Relaxed structures: VRh3

A uniaxial stress strained VRh3 along [001]. Positive strain is tensile. The atoms and the rest of the lattice relaxed, so that the only stress is the imposed one.

VRh3 (Pm-3m), relaxed in PBEsol (GPAW):
{"group": "Pm-3m", "cell": {"a": 3.765}, "sites": [["Rh", "3c", 0, 0.5, 0.5], ["V", "1a", 0, 0, 0]]}

VRh3 (Pm-3m), +0.8% uniaxial strain along [001], relaxed in PBEsol (GPAW):
{"group": "P4/mmm", "cell": {"a": 3.756, "c": 3.795}, "sites": [["Rh", "1c", 0.5, 0.5, 0], ["Rh", "2e", 0, 0.5, 0.5], ["V", "1a", 0, 0, 0]]}

VRh3 (Pm-3m), +1.6% uniaxial strain along [001], relaxed in PBEsol (GPAW):
{"group": "P4/mmm", "cell": {"a": 3.748, "c": 3.825}, "sites": [["Rh", "1c", 0.5, 0.5, 0], ["Rh", "2e", 0, 0.5, 0.5], ["V", "1a", 0, 0, 0]]}

VRh3 (Pm-3m), +2.4% uniaxial strain along [001], relaxed in PBEsol (GPAW):
{"group": "P4/mmm", "cell": {"a": 3.74, "c": 3.856}, "sites": [["Rh", "1c", 0.5, 0.5, 0], ["Rh", "2e", 0, 0.5, 0.5], ["V", "1a", 0, 0, 0]]}

VRh3 (Pm-3m), +2.4% uniaxial strain along [001], other dimensions held, relaxed in PBEsol (GPAW):
{"group": "P4/mmm", "cell": {"a": 3.765, "c": 3.856}, "sites": [["Rh", "1c", 0.5, 0.5, 0], ["Rh", "2e", 0, 0.5, 0.5], ["V", "1a", 0, 0, 0]]}
